Relaxed structures: B4N3P

In B4N3P, every P atom was replaced by As or Sb. Each began in the structure of B4N3P, and the atoms and the lattice relaxed within its symmetry.

B4N3P (Pmm2), unstable to distortion according to a learned potential, relaxed in PBE+D3(BJ) (VASP):
{"group": "Pmm2", "cell": {"a": 2.671, "b": 6.677, "c": 4.725}, "sites": [["B", "1a", 0, 0, 0.0028], ["B", "1b", 0, 0.5, 0.9561], ["B", "1c", 0.5, 0, 0.5019], ["B", "1d", 0.5, 0.5, 0.5426], ["N", "1a", 0, 0, 0.6685], ["N", "1c", 0.5, 0, 0.1682], ["N", "1d", 0.5, 0.5, 0.8355], ["P", "1b", 0, 0.5, 0.3244]]}

B4N3As (Pmm2), unstable to distortion according to a learned potential, relaxed in PBE+D3(BJ) (VASP):
{"group": "Pmm2", "cell": {"a": 2.71, "b": 6.636, "c": 4.837}, "sites": [["As", "1b", 0, 0.5, 0.3199], ["B", "1a", 0, 0, 0.0044], ["B", "1b", 0, 0.5, 0.9466], ["B", "1c", 0.5, 0, 0.5033], ["B", "1d", 0.5, 0.5, 0.5532], ["N", "1a", 0, 0, 0.6685], ["N", "1c", 0.5, 0, 0.1682], ["N", "1d", 0.5, 0.5, 0.836]]}

B4N3Sb (Pmm2), unstable to distortion according to a learned potential, relaxed in PBE+D3(BJ) (VASP):
{"group": "Pmm2", "cell": {"a": 2.652, "b": 6.501, "c": 6.248}, "sites": [["B", "1a", 0, 0, 0.0904], ["B", "1b", 0, 0.5, 0.9223], ["B", "1c", 0.5, 0, 0.6027], ["B", "1d", 0.5, 0.5, 0.5885], ["N", "1a", 0, 0, 0.6037], ["N", "1c", 0.5, 0, 0.0881], ["N", "1d", 0.5, 0.5, 0.8188], ["Sb", "1b", 0, 0.5, 0.2855]]}

B4N3As (Pmm2), held on the lattice of B4N3P, relaxed in PBE+D3(BJ) (VASP):
{"group": "Pmm2", "cell": {"a": 2.671, "b": 6.677, "c": 4.725}, "sites": [["As", "1b", 0, 0.5, 0.32], ["B", "1a", 0, 0, 0.0026], ["B", "1b", 0, 0.5, 0.9462], ["B", "1c", 0.5, 0, 0.5018], ["B", "1d", 0.5, 0.5, 0.554], ["N", "1a", 0, 0, 0.6684], ["N", "1c", 0.5, 0, 0.1681], ["N", "1d", 0.5, 0.5, 0.8389]]}
